Relaxed structures: In6NP4As

In In6NP4As, a fraction x of the In atoms was replaced by Ga. Every composition used one cell of 12 atoms with 6 of these sites, and the atoms and the lattice relaxed.

In6NP4As (R3), relaxed in GAM (VASP):
{"group": "R3", "cell": {"a": 7.163, "c": 20.319}, "sites": [["As", "3a", 0, 0, 0.0363], ["In", "3a", 0, 0, 0.1653], ["In", "3a", 0, 0, 0.4884], ["In", "3a", 0, 0, 0.8398], ["In", "9b", 0.0184, 0.7115, 0.3359], ["N", "3a", 0, 0, 0.3743], ["P", "3a", 0, 0, 0.7128], ["P", "9b", 0.0103, 0.6742, 0.2084]]}

In6NP4As (R3), relaxed in r2SCAN+D3(BJ)+SOC (our DFT code):
{"group": "R3", "cell": {"a": 7.032, "c": 19.954}, "sites": [["As", "3a", 0, 0, 0.0332], ["In", "3a", 0, 0, 0.1619], ["In", "3a", 0, 0, 0.4863], ["In", "3a", 0, 0, 0.8425], ["In", "9b", 0.019, 0.7151, 0.3367], ["N", "3a", 0, 0, 0.3747], ["P", "3a", 0, 0, 0.7147], ["P", "9b", 0.0135, 0.6771, 0.2089]]}

In6NP4As (R3), relaxed in LC-ωPBE (our DFT code):
{"group": "R3", "cell": {"a": 6.944, "c": 19.7}, "sites": [["As", "3a", 0, 0, 0.0342], ["In", "3a", 0, 0, 0.1627], ["In", "3a", 0, 0, 0.4864], ["In", "3a", 0, 0, 0.8415], ["In", "9b", 0.0174, 0.7134, 0.3367], ["N", "3a", 0, 0, 0.3745], ["P", "3a", 0, 0, 0.7139], ["P", "9b", 0.0129, 0.6761, 0.2089]]}

In5GaNP4As (R3), relaxed in LC-ωPBE (our DFT code):
{"group": "R3", "cell": {"a": 6.864, "c": 19.474}, "sites": [["As", "3a", 0, 0, 0.9588], ["Ga", "3a", 0, 0, 0.8362], ["In", "3a", 0, 0, 0.1607], ["In", "3a", 0, 0, 0.5117], ["In", "9b", 0.0451, 0.6788, 0.3302], ["N", "3a", 0, 0, 0.6239], ["P", "3a", 0, 0, 0.2889], ["P", "9b", 0.0245, 0.676, 0.4598]]}

In2Ga4NP4As (P1), relaxed in PBEsol (our DFT code):
12
Lattice="3.3324 -1.9143 -6.3617 -3.3012 -1.9378 -6.3381 0.0359 3.8627 -6.3532" pbc="T T T"
As 0.195 0.003 -18.303
Ga 0.07 -0.03 -15.911
Ga -1.889 -0.089 -12.676
In 0.959 1.777 -12.652
Ga 1.047 -1.642 -12.604
N -0.03 -0.094 -11.999
In -0.008 -0.005 -9.776
P 1.137 -2.012 -8.804
P 1.211 1.97 -8.729
P -2.252 0.028 -8.617
P -0.019 0.141 -5.455
Ga 0.033 0.025 -3.08

In2Ga4NP4As (P1), relaxed in GAM (VASP):
12
Lattice="3.3913 -1.9499 -6.4728 -3.3683 -1.9726 -6.4537 0.0311 3.9349 -6.4671" pbc="T T T"
As 0.176 0.005 -18.597
Ga 0.057 -0.015 -16.156
Ga 1.071 -1.694 -12.855
Ga -1.956 -0.088 -12.908
In 0.984 1.823 -12.89
N -0.033 -0.095 -12.211
In -0.007 -0.008 -9.911
P 1.158 -2.04 -8.953
P 1.219 2.016 -8.886
P -2.305 0.026 -8.797
P -0.022 0.127 -5.578
Ga 0.023 0.027 -3.165

In2Ga4NP4As (P1), relaxed in r2SCAN+D3(BJ)+SOC (our DFT code):
12
Lattice="3.3262 -1.9105 -6.3569 -3.2945 -1.9357 -6.3325 0.0376 3.8574 -6.3481" pbc="T T T"
As 0.199 0.003 -18.277
Ga 0.072 -0.025 -15.892
Ga -1.887 -0.085 -12.666
Ga 1.044 -1.646 -12.598
In 0.965 1.772 -12.64
N -0.029 -0.099 -11.991
In -0.007 -0.004 -9.768
P 1.138 -2.007 -8.794
P 1.21 1.973 -8.722
P -2.251 0.027 -8.611
P -0.018 0.14 -5.457
Ga 0.032 0.028 -3.086

In2Ga4NP4As (P1), relaxed in LC-ωPBE (our DFT code):
12
Lattice="3.2929 -1.8893 -6.2889 -3.2654 -1.9133 -6.267 0.0346 3.821 -6.2836" pbc="T T T"
As 0.183 0.013 -18.086
Ga 0.064 -0.017 -15.726
Ga 1.03 -1.629 -12.467
Ga -1.876 -0.073 -12.529
In 0.957 1.757 -12.511
N -0.028 -0.085 -11.86
In -0.008 -0.001 -9.665
P 1.122 -1.979 -8.699
P 1.191 1.951 -8.63
P -2.228 0.03 -8.53
P -0.017 0.131 -5.406
Ga 0.029 0.026 -3.057

In2Ga4NP4As (P1), relaxed in LDA (SIESTA):
12
Lattice="3.315 -1.9044 -6.3356 -3.2863 -1.9274 -6.3134 0.0342 3.8435 -6.3282" pbc="T T T"
As 0.187 0.004 -18.229
Ga 0.066 -0.028 -15.842
Ga 1.043 -1.632 -12.558
Ga -1.884 -0.089 -12.628
In 0.951 1.77 -12.602
N -0.031 -0.092 -11.952
In -0.009 -0.005 -9.742
P 1.128 -1.997 -8.766
P 1.2 1.957 -8.693
P -2.239 0.028 -8.585
P -0.019 0.138 -5.432
Ga 0.032 0.024 -3.068

InGa5NP4As (R3), relaxed in LC-ωPBE (our DFT code):
{"group": "R3", "cell": {"a": 6.49, "c": 18.652}, "sites": [["As", "3a", 0, 0, 0.0389], ["Ga", "3a", 0, 0, 0.1652], ["Ga", "3a", 0, 0, 0.8378], ["Ga", "9b", 0.0116, 0.7139, 0.3361], ["In", "3a", 0, 0, 0.4864], ["N", "3a", 0, 0, 0.3685], ["P", "3a", 0, 0, 0.7117], ["P", "9b", 0.0129, 0.6731, 0.8777]]}

Ga6NP4As (R3), relaxed in GAM (VASP):
{"group": "R3", "cell": {"a": 6.61, "c": 18.842}, "sites": [["As", "3a", 0, 0, 0.0374], ["Ga", "3a", 0, 0, 0.1658], ["Ga", "3a", 0, 0, 0.4881], ["Ga", "3a", 0, 0, 0.8386], ["Ga", "9b", 0.0174, 0.7141, 0.336], ["N", "3a", 0, 0, 0.3741], ["P", "3a", 0, 0, 0.7124], ["P", "9b", 0.0097, 0.6742, 0.2086]]}

Ga6NP4As (R3), relaxed in r2SCAN+D3(BJ)+SOC (our DFT code):
{"group": "R3", "cell": {"a": 6.467, "c": 18.455}, "sites": [["As", "3a", 0, 0, 0.0353], ["Ga", "3a", 0, 0, 0.1635], ["Ga", "3a", 0, 0, 0.4853], ["Ga", "3a", 0, 0, 0.8409], ["Ga", "9b", 0.0181, 0.7182, 0.3367], ["N", "3a", 0, 0, 0.3745], ["P", "3a", 0, 0, 0.714], ["P", "9b", 0.0126, 0.6763, 0.2088]]}

Ga6NP4As (R3), relaxed in LC-ωPBE (our DFT code):
{"group": "R3", "cell": {"a": 6.412, "c": 18.288}, "sites": [["As", "3a", 0, 0, 0.9644], ["Ga", "3a", 0, 0, 0.1594], ["Ga", "3a", 0, 0, 0.5147], ["Ga", "3a", 0, 0, 0.8364], ["Ga", "9b", 0.0505, 0.6837, 0.3299], ["N", "3a", 0, 0, 0.6255], ["P", "3a", 0, 0, 0.2864], ["P", "9b", 0.003, 0.6573, 0.1245]]}

Ga6NP4As (R3), relaxed in LDA (SIESTA):
{"group": "R3", "cell": {"a": 6.45, "c": 18.404}, "sites": [["As", "3a", 0, 0, 0.9654], ["Ga", "3a", 0, 0, 0.1582], ["Ga", "3a", 0, 0, 0.5153], ["Ga", "3a", 0, 0, 0.8366], ["Ga", "9b", 0.0528, 0.6864, 0.33], ["N", "3a", 0, 0, 0.6257], ["P", "3a", 0, 0, 0.2853], ["P", "9b", 0.0037, 0.6567, 0.1245]]}
